Relaxed structures from a DFT study of 3C-SiC (F-43m) with Bi on 3.12% of the C sites (1.5×10²¹ cm⁻³); periodic array of neutral dopants, at the undoped r2SCAN lattice

They can include metastable forms, forms that only their symmetry keeps from distorting, and reference structures, such as a clean host or a free molecule. Many lattices were held, and may come from another functional.

A doped cell (1 Bi, 31 C and 32 Si atoms), relaxed in r2SCAN on the undoped crystal's lattice:
64
Lattice="8.7134 0 0 0 8.7134 0 0 0 8.7134" pbc="T T T"
Si 4.374 0.005 0.008
Si 2.188 2.19 0.008
Si 6.502 2.212 0.007
Si 4.396 4.319 0.007
Si 8.71 4.341 0.008
Si 6.525 6.526 0.008
Si 8.453 0.262 0.266
Si 2.446 6.268 0.267
C 5.447 1.093 1.098
C 3.278 3.263 1.097
C 7.62 3.267 1.097
C 5.451 5.437 1.097
C 1.097 1.156 1.16
C 1.087 5.374 1.161
C 3.34 7.628 1.16
C 7.558 7.617 1.16
Si 2.188 0.005 2.194
Si 6.503 0.003 2.216
Si 4.36 2.176 2.18
Si 8.711 2.212 2.216
Si 2.188 4.319 2.216
Si 6.538 4.354 2.18
Si 4.396 6.528 2.215
Si 8.71 6.526 2.194
C 3.278 1.093 3.267
C 7.621 1.093 3.272
C 1.093 3.265 3.269
C 5.449 3.265 3.269
C 3.277 5.438 3.272
C 7.621 5.437 3.267
C 1.092 7.622 3.269
C 5.449 7.622 3.269
Si 4.396 0.003 4.323
Si 8.71 0.004 4.345
Si 2.188 2.212 4.322
Si 8.711 4.318 4.322
Si 2.188 6.527 4.345
Si 6.502 6.527 4.322
Si 6.538 2.176 4.358
Si 4.36 4.354 4.358
C 5.451 1.093 5.441
C 1.088 1.156 5.378
C 3.278 3.268 5.441
C 7.621 3.262 5.441
C 1.097 5.375 5.378
C 5.447 5.436 5.441
C 3.34 7.617 5.379
C 7.558 7.627 5.378
Si 2.445 0.262 6.273
Si 8.452 6.269 6.272
Si 6.525 0.004 6.53
Si 4.396 2.212 6.531
Si 8.71 2.189 6.531
Si 2.188 4.341 6.53
Si 6.503 4.318 6.531
Si 4.374 6.526 6.53
C 3.34 1.156 7.631
C 7.558 1.156 7.621
C 1.092 3.265 7.626
C 5.449 3.265 7.626
C 3.34 5.375 7.621
C 7.558 5.374 7.63
Bi 1.093 7.622 7.627
C 5.449 7.622 7.625
